MgInAlSe3S (P1)

MgInAlSe3S was derived from MgInAlSe4 (I-4) by replacing 25% of the Se by S in an ordered pattern.

How was it computed?
Structure relaxed by r2SCAN in our DFT code. Also run on that structure: the hybrid HSE06 (our DFT code). Relaxed separately: PBEsol (our DFT code).

Computing times, on virtual CPUs of a shared AMD EPYC server
Method | k-points | One run
r2SCAN (our DFT code) | 6×6×6 | 3 min on 1 CPU
PBEsol (our DFT code) | 6×6×6 | 1.9 min on 1 CPU
HSE03 (our DFT code) | 4×4×4 | 80 s on 2 CPUs
HSE06 (our DFT code) | 4×4×4 | 90 s on 2 CPUs
One run is the wall time to compute the 7-atom cell from scratch, at fixed geometry with those k-points, plus any analysis of its bands, orbitals and charges, which differs between methods.

The formation energy's elemental references include the S8 molecule.

Where are the atoms?
The crystal is triclinic (P1). Its primitive cell in extended XYZ format, in Å:
7
Lattice="-1.7703 6.5533 -0.0475 -6.8005 -0.0044 -0.0186 4.2967 -3.3014 4.2157" pbc="T T T"
Mg 2.461 3.244 4.166
Al -3.371 -0.027 2.033
S -4.172 5.791 0.081
Se -3.086 2.348 2.072
Se -2.468 -0.734 4.138
Se 1.208 -0.913 2.062
In 0.022 -0.005 4.181

Mg has 1 S at 2.46 and 3 Se at 2.58 to 2.59 Å; Al has 1 S at 2.26 and 3 Se at 2.39 to 2.40 Å; In has 1 S at 2.50 and 3 Se at 2.59 to 2.60 Å.

What is known of its stability?
At 0 K, r2SCAN finds no imaginary vibration at the zone centre.

What does the calculation predict?
Property | r2SCAN | HSE06 | PBEsol
Band gap (eV) | 2.47 | 2.92 | 1.92
Formation energy (eV/atom) | −1.094 | n/a | −0.875
Volume per atom (Å³) | 26.63 | n/a | 25.92
Mean static permittivity | 8.0 | n/a | 8.9
Bulk modulus (GPa) | n/a | n/a | 32
Harmonic-mean electron mass (m_e) | 0.253 | n/a | 0.212

In r2SCAN the gap is indirect; the valence edge is mainly Se p. Local-orbital PBEsol in the program CP2K has no result, as its relaxation didn't settle in 14 steps.